Relaxed structures: La8Te

Biaxial strain was applied to La8Te in the (11-20) plane. Positive strain is tensile. The atoms and the rest of the lattice relaxed, so that the only stress is the imposed one.

La8Te (P-62m), +1.5% biaxial strain in the (11-20) plane, relaxed in PBEsol (VASP):
{"group": "Amm2", "cell": {"a": 3.886, "b": 16.843, "c": 9.449}, "sites": [["La", "2a", 0, 0, 0.2716], ["La", "2b", 0.5, 0, 0.6342], ["La", "4d", 0, 0.1342, 0.8656], ["La", "4d", 0, 0.1675, 0.5003], ["La", "4e", 0.5, 0.182, 0.1817], ["Te", "2b", 0.5, 0, 0.9992]]}

La8Te (P-62m), +3% biaxial strain in the (11-20) plane, relaxed in PBEsol (VASP):
{"group": "Amm2", "cell": {"a": 3.943, "b": 17.092, "c": 9.322}, "sites": [["La", "2a", 0, 0, 0.2729], ["La", "2b", 0.5, 0, 0.6326], ["La", "4d", 0, 0.133, 0.8685], ["La", "4d", 0, 0.1672, 0.499], ["La", "4e", 0.5, 0.1841, 0.1801], ["Te", "2b", 0.5, 0, 0.9993]]}

La8Te (P-62m), +4.5% biaxial strain in the (11-20) plane, relaxed in PBEsol (VASP):
{"group": "Amm2", "cell": {"a": 4.0, "b": 17.341, "c": 9.206}, "sites": [["La", "2a", 0, 0, 0.2728], ["La", "2b", 0.5, 0, 0.6308], ["La", "4d", 0, 0.1319, 0.871], ["La", "4d", 0, 0.167, 0.498], ["La", "4e", 0.5, 0.1863, 0.1799], ["Te", "2b", 0.5, 0, 0.9986]]}

La8Te (P-62m), +4.5% biaxial strain in the (11-20) plane, other dimensions held, relaxed in PBEsol (VASP):
{"group": "Amm2", "cell": {"a": 4.0, "b": 17.341, "c": 9.58}, "sites": [["La", "2a", 0, 0, 0.2672], ["La", "2b", 0.5, 0, 0.6313], ["La", "4d", 0, 0.132, 0.8699], ["La", "4d", 0, 0.1666, 0.4996], ["La", "4e", 0.5, 0.1853, 0.1824], ["Te", "2b", 0.5, 0, 0.9976]]}
